Relaxed structures: Al2CS

A uniaxial stress strained Al2CS along [1-100]. Positive strain is tensile. Indices refer to the conventional cell of the ordered crystal (R-3m). The atoms and the rest of the lattice relaxed, so that the only stress is the imposed one.

Al2CS (R-3m), -1% uniaxial strain along [1-100], relaxed in PBE (VASP):
{"group": "C2/m", "cell": {"a": 5.498, "b": 3.213, "c": 5.788, "beta": 108.26}, "sites": [["Al", "4i", 0.2295, 0.5, 0.1881], ["C", "2a", 0, 0, 0], ["S", "2d", 0, 0.5, 0.5]]}

Al2CS (R-3m), -0.5% uniaxial strain along [1-100], relaxed in PBE (VASP):
{"group": "C2/m", "cell": {"a": 5.526, "b": 3.209, "c": 5.791, "beta": 108.44}, "sites": [["Al", "4i", 0.2295, 0.5, 0.1881], ["C", "2a", 0, 0, 0], ["S", "2d", 0, 0.5, 0.5]]}

Al2CS (R-3m), +0.5% uniaxial strain along [1-100], relaxed in PBE (VASP):
{"group": "C2/m", "cell": {"a": 5.581, "b": 3.203, "c": 5.8, "beta": 108.82}, "sites": [["Al", "4i", 0.2292, 0.5, 0.1881], ["C", "2a", 0, 0, 0], ["S", "2d", 0, 0.5, 0.5]]}

Al2CS (R-3m), +1% uniaxial strain along [1-100], relaxed in PBE (VASP):
{"group": "C2/m", "cell": {"a": 5.609, "b": 3.2, "c": 5.804, "beta": 109.03}, "sites": [["Al", "4i", 0.2291, 0.5, 0.1881], ["C", "2a", 0, 0, 0], ["S", "2d", 0, 0.5, 0.5]]}

Al2CS (R-3m), +1% uniaxial strain along [1-100], other dimensions held, relaxed in PBE (VASP):
{"group": "C2/m", "cell": {"a": 5.609, "b": 3.206, "c": 5.801, "beta": 108.8}, "sites": [["Al", "4i", 0.2287, 0.5, 0.188], ["C", "2a", 0, 0, 0], ["S", "2d", 0, 0.5, 0.5]]}
